Crystal record: TiCu (Pnma)

The starting structure is that of TiSi (Pnma), with Si replaced by Cu.

Method
Structure relaxed by PBE in the program Quantum ESPRESSO. Relaxed separately: the machine-learned potential PET-OMAD-S.

Computing times, on virtual CPUs of a shared server
Method | k-points | One run
PBE (Quantum ESPRESSO) | 7×9×7 | 3.2 min on 8 CPUs
r2SCAN (VASP) | 7×9×7 | not given
PET-OMAD-S | n/a | under 1 s on 1 CPU
One run is the wall time to compute the 8-atom cell from scratch, at fixed geometry with those k-points, plus any analysis of its bands, orbitals and charges, which differs between methods.

The density of states is a broadened average over interpolated bands, and can be 20% or more from the value at the Fermi level itself.

Structure
The crystal is orthorhombic (Pnma). Its primitive cell in POSCAR format:
TiCu
1.0
5.2215 0 0
0 4.2032 0
0 0 5.299
Ti Cu
4 4
Direct
0.646 0.25 0.364
0.354 0.75 0.636
0.854 0.75 0.864
0.146 0.25 0.136
0.5661 0.25 0.8717
0.4339 0.75 0.1283
0.9339 0.75 0.3717
0.0661 0.25 0.6283

Properties
Property | Method and value
Formation energy (eV/atom) | PBE gives −0.048, PET-OMAD-S gives −0.066
Volume per atom (Å³) | PBE gives 14.54, PET-OMAD-S gives 13.79
Bulk modulus (GPa) | PET-OMAD-S gives 130
Density of states at E_F (states/eV per atom) | PBE gives 1.28

It has no band gap in PBE, and the states at the Fermi level are mainly Ti d.

Stability
At 0 K, PET-OMAD-S finds no imaginary vibration in a supercell of 64 atoms.